Relaxed structures: Al3As2P

In Al3As2P, one Al atom in 12 (next to 3 As and 1 P) was replaced by Fe or Ge. All runs used one cell of 24 atoms, in which the atoms and the lattice relaxed.

Fe substituting for Al (next to 3 As and 1 P) in Al3As2P (P3m1), 1 in 12, spin-polarized, relaxed in r2SCAN (VASP):
{"group": "P3m1", "cell": {"a": 7.927, "c": 9.707}, "sites": [["Al", "1b", "1/3", "2/3", 0.3398], ["Al", "1c", "2/3", "1/3", 0], ["Al", "3d", 0.0003, 0.5001, 0.6607], ["Al", "3d", 0.1664, 0.3329, 0], ["Al", "3d", 0.3333, 0.1667, 0.34], ["As", "1b", "1/3", "2/3", 0.0864], ["As", "1c", "2/3", "1/3", 0.7474], ["As", "3d", 0.1651, 0.3303, 0.7472], ["As", "3d", 0.3335, 0.1668, 0.0868], ["Fe", "1a", 0, 0, 0.6571], ["P", "1a", 0, 0, 0.4157], ["P", "3d", 0.0001, 0.5001, 0.4165]]}

Fe substituting for Al (next to 3 As and 1 P) in Al3As2P (P3m1), 1 in 12, spin-polarized, relaxed in PBE (VASP):
{"group": "P3m1", "cell": {"a": 7.977, "c": 9.801}, "sites": [["Al", "1b", "1/3", "2/3", 0.3403], ["Al", "1c", "2/3", "1/3", 0.0002], ["Al", "3d", 0.0008, 0.5004, 0.6598], ["Al", "3d", 0.1664, 0.3329, 0.9997], ["Al", "3d", 0.3325, 0.1662, 0.3408], ["As", "1b", "1/3", "2/3", 0.0868], ["As", "1c", "2/3", "1/3", 0.7476], ["As", "3d", 0.163, 0.3261, 0.7467], ["As", "3d", 0.3334, 0.1667, 0.0875], ["Fe", "1a", 0, 0, 0.6546], ["P", "1a", 0, 0, 0.4173], ["P", "3d", 0.0001, 0.5001, 0.4164]]}

Fe substituting for Al (next to 3 As and 1 P) in Al3As2P (P3m1), 1 in 12, spin-polarized, relaxed in PBEsol (GPAW) (doubtful):
{"group": "P3m1", "cell": {"a": 7.889, "c": 9.754}, "sites": [["Al", "1b", "1/3", "2/3", 0.3395], ["Al", "1c", "2/3", "1/3", 0], ["Al", "3d", 0.0005, 0.5002, 0.6592], ["Al", "3d", 0.1662, 0.3325, 0.9994], ["Al", "3d", 0.3315, 0.1658, 0.3406], ["As", "1b", "1/3", "2/3", 0.0867], ["As", "1c", "2/3", "1/3", 0.7483], ["As", "3d", 0.1605, 0.321, 0.747], ["As", "3d", 0.3336, 0.1668, 0.0881], ["Fe", "1a", 0, 0, 0.6536], ["P", "1a", 0, 0, 0.4203], ["P", "3d", 0.0001, 0.5, 0.4162]]}

Ge substituting for Al (next to 3 As and 1 P) in Al3As2P (P3m1), 1 in 12, relaxed in r2SCAN (VASP):
{"group": "P3m1", "cell": {"a": 7.947, "c": 9.701}, "sites": [["Al", "1b", "1/3", "2/3", 0.3403], ["Al", "1c", "2/3", "1/3", 0.0011], ["Al", "3d", 0.1667, 0.3335, 0.0013], ["Al", "3d", 0.334, 0.167, 0.3402], ["Al", "3d", 0.5016, 0.0031, 0.6577], ["As", "1b", "1/3", "2/3", 0.0868], ["As", "1c", "2/3", "1/3", 0.748], ["As", "3d", 0.1709, 0.3417, 0.7476], ["As", "3d", 0.3328, 0.1664, 0.0866], ["Ge", "1a", 0, 0, 0.6633], ["P", "1a", 0, 0, 0.4156], ["P", "3d", 0.5001, 0.0001, 0.4148]]}

Ge substituting for Al (next to 3 As and 1 P) in Al3As2P (P3m1), 1 in 12, relaxed in PBE (VASP):
{"group": "P3m1", "cell": {"a": 8.017, "c": 9.793}, "sites": [["Al", "1b", "1/3", "2/3", 0.3411], ["Al", "1c", "2/3", "1/3", 0.001], ["Al", "3d", 0.1669, 0.3338, 0.0014], ["Al", "3d", 0.3339, 0.167, 0.3405], ["Al", "3d", 0.5017, 0.0033, 0.6571], ["As", "1b", "1/3", "2/3", 0.0876], ["As", "1c", "2/3", "1/3", 0.7479], ["As", "3d", 0.1713, 0.3426, 0.7477], ["As", "3d", 0.3328, 0.1664, 0.0868], ["Ge", "1a", 0, 0, 0.6631], ["P", "1a", 0, 0, 0.4148], ["P", "3d", 0.5001, 0.0002, 0.4147]]}

Ge substituting for Al (next to 3 As and 1 P) in Al3As2P (P3m1), 1 in 12, relaxed in PBEsol (GPAW):
{"group": "P3m1", "cell": {"a": 7.955, "c": 9.704}, "sites": [["Al", "1b", "1/3", "2/3", 0.3404], ["Al", "1c", "2/3", "1/3", 0.0019], ["Al", "3d", 0.1667, 0.3333, 0.0011], ["Al", "3d", 0.3336, 0.1668, 0.3409], ["Al", "3d", 0.5019, 0.0037, 0.6571], ["As", "1b", "1/3", "2/3", 0.0865], ["As", "1c", "2/3", "1/3", 0.7486], ["As", "3d", 0.1706, 0.3413, 0.747], ["As", "3d", 0.3324, 0.1662, 0.0871], ["Ge", "1a", 0, 0, 0.6639], ["P", "1a", 0, 0, 0.4166], ["P", "3d", 0.5, 0.0001, 0.4141]]}
